Relaxed structures: ZrMo2O8

In ZrMo2O8, every O atom was replaced by S or Se. Each began in the structure of ZrMo2O8, and the atoms and the lattice relaxed within its symmetry.

ZrMo2O8 (P-3m1), relaxed in LDA (GPAW):
{"group": "P-3m1", "cell": {"a": 5.797, "c": 5.8}, "sites": [["Mo", "2d", "1/3", "2/3", 0.3004], ["O", "2d", "1/3", "2/3", 0.59], ["O", "6i", 0.1676, 0.3351, 0.2012], ["Zr", "1a", 0, 0, 0]]}

ZrMo2S8 (P-3m1), unstable to distortion according to a learned potential, relaxed in rVV10 (our DFT code):
{"group": "P-3m1", "cell": {"a": 7.29, "c": 6.134}, "sites": [["Mo", "2d", "1/3", "2/3", 0.3422], ["S", "2d", "1/3", "2/3", 0.6903], ["S", "6i", 0.1627, 0.3253, 0.2467], ["Zr", "1a", 0, 0, 0]]}
